Relaxed structures: Si5GeN8

In Si5GeN8, every N atom was replaced by P or As. Each began in the structure of Si5GeN8, and the atoms and the lattice relaxed within its symmetry.

Si5GeP8 (Pm), unstable to distortion according to a learned potential, relaxed in r2SCAN (VASP):
{"group": "Pm", "cell": {"a": 9.563, "b": 3.599, "c": 9.57, "beta": 119.73}, "sites": [["Ge", "1a", 0.2387, 0, 0.8428], ["P", "1a", 0.3373, 0, 0.6649], ["P", "1a", 0.3873, 0, 0.3764], ["P", "1a", 0.6314, 0, 0.0124], ["P", "1a", 0.9827, 0, 0.6073], ["P", "1b", 0.0259, 0.5, 0.2527], ["P", "1b", 0.2175, 0.5, 0.9838], ["P", "1b", 0.665, 0.5, 0.3297], ["P", "1b", 0.7509, 0.5, 0.7715], ["Si", "1a", 0.1611, 0, 0.4013], ["Si", "1a", 0.6029, 0, 0.7604], ["Si", "1b", 0.4066, 0.5, 0.2449], ["Si", "1b", 0.7595, 0.5, 0.1628], ["Si", "1b", 0.8332, 0.5, 0.589]]}
